Relaxed structures: VMoP2

The V and Mo atoms of VMoP2 were arranged in different patterns on the sites that they share. All patterns used one cell of 16 atoms with 8 of these sites, and the atoms and the lattice relaxed.

VMoP2 (P-6m2), relaxed in r2SCAN:
{"group": "P-6m2", "cell": {"a": 3.186, "c": 25.233}, "sites": [["Mo", "2g", 0, 0, 0.2473], ["Mo", "2g", 0, 0, 0.3745], ["P", "2h", "1/3", "2/3", 0.0609], ["P", "2h", "1/3", "2/3", 0.44], ["P", "2i", "2/3", "1/3", 0.1827], ["P", "2i", "2/3", "1/3", 0.3103], ["V", "1a", 0, 0, 0], ["V", "1b", 0, 0, 0.5], ["V", "2g", 0, 0, 0.1225]]}

VMoP2 (P-6m2), relaxed in PBEsol:
{"group": "P-6m2", "cell": {"a": 3.148, "c": 25.23}, "sites": [["Mo", "2g", 0, 0, 0.2472], ["Mo", "2g", 0, 0, 0.3747], ["P", "2h", "1/3", "2/3", 0.0608], ["P", "2h", "1/3", "2/3", 0.4401], ["P", "2i", "2/3", "1/3", 0.1826], ["P", "2i", "2/3", "1/3", 0.3104], ["V", "1a", 0, 0, 0], ["V", "1b", 0, 0, 0.5], ["V", "2g", 0, 0, 0.1224]]}

VMoP2 (P-3m1), relaxed in r2SCAN:
{"group": "P-3m1", "cell": {"a": 3.186, "c": 25.233}, "sites": [["Mo", "2c", 0, 0, 0.2479], ["Mo", "2c", 0, 0, 0.3752], ["P", "2d", "1/3", "2/3", 0.0612], ["P", "2d", "1/3", "2/3", 0.1821], ["P", "2d", "1/3", "2/3", 0.5604], ["P", "2d", "1/3", "2/3", 0.6883], ["V", "1a", 0, 0, 0], ["V", "1b", 0, 0, 0.5], ["V", "2c", 0, 0, 0.1228]]}

VMoP2 (P-3m1), relaxed in PBEsol:
{"group": "P-3m1", "cell": {"a": 3.148, "c": 25.228}, "sites": [["Mo", "2c", 0, 0, 0.2476], ["Mo", "2c", 0, 0, 0.3752], ["P", "2d", "1/3", "2/3", 0.0612], ["P", "2d", "1/3", "2/3", 0.1819], ["P", "2d", "1/3", "2/3", 0.5603], ["P", "2d", "1/3", "2/3", 0.6883], ["V", "1a", 0, 0, 0], ["V", "1b", 0, 0, 0.5], ["V", "2c", 0, 0, 0.1227]]}

VMoP2 (P3m1), relaxed in PBEsol:
{"group": "P3m1", "cell": {"a": 3.146, "c": 25.272}, "sites": [["Mo", "1a", 0, 0, 0.2468], ["Mo", "1a", 0, 0, 0.3743], ["Mo", "1a", 0, 0, 0.5017], ["Mo", "1a", 0, 0, 0.752], ["P", "1b", "1/3", "2/3", 0.0605], ["P", "1b", "1/3", "2/3", 0.181], ["P", "1b", "1/3", "2/3", 0.5674], ["P", "1b", "1/3", "2/3", 0.6871], ["P", "1c", "2/3", "1/3", 0.3105], ["P", "1c", "2/3", "1/3", 0.4379], ["P", "1c", "2/3", "1/3", 0.8174], ["P", "1c", "2/3", "1/3", 0.9382], ["V", "1a", 0, 0, 0.122], ["V", "1a", 0, 0, 0.6268], ["V", "1a", 0, 0, 0.877], ["V", "1a", 0, 0, 0.9995]]}
